W8CoCuSi2 (P422)

This crystal was derived from W8CoNiSi2 (P422; itself made from Nb4NiSi by substitution) by replacing Ni by Cu.

How was it computed?
Structure relaxed by PBEsol in the program VASP. Relaxed separately: the machine-learned potential SevenNet-0.

Computing times, on virtual CPUs of a shared server
Method | k-points | One run
PBEsol (VASP) | 5×5×7 | 3.3 min on 8 CPUs
SevenNet-0 | n/a | under 1 s on 1 CPU
One run is the wall time to compute the 12-atom cell from scratch, at fixed geometry with those k-points, plus any analysis of its bands, orbitals and charges, which differs between methods.

The density of states is a broadened average over interpolated bands, and can be 20% or more from the value at the Fermi level itself. The spins were started parallel, and another order may lie lower.

Where are the atoms?
data_W8CoCuSi2
_symmetry_space_group_name_H-M 'P422'
_symmetry_Int_Tables_number 89
_cell_length_a 5.9
_cell_length_b 5.9
_cell_length_c 4.88
_cell_angle_alpha 90
_cell_angle_beta 90
_cell_angle_gamma 90
loop_
_atom_site_label
_atom_site_fract_x
_atom_site_fract_y
_atom_site_fract_z
Si1 0.5 0.5 0.5
Si2 0.5 0.5 0
Co1 0 0 0.5
Cu1 0 0 0
W1 0.3395 0.1585 0.2529

What does the calculation predict?
Formation energy (eV/atom): PBEsol gives −0.048, SevenNet-0 gives −0.093
Spin moment per atom (μB): PBEsol gives 0.02
Volume per atom (Å³): PBEsol gives 14.16, SevenNet-0 gives 14.49
Bulk modulus (GPa): SevenNet-0 gives 297
Density of states within 0.4 eV of E_F (states/eV per atom): PBEsol gives 0.59

It has no band gap in PBEsol, and the states at the Fermi level are mainly W d and Co d.

What is known of its stability?
At 0 K, SevenNet-0 finds no imaginary vibration in a supercell of 24 atoms.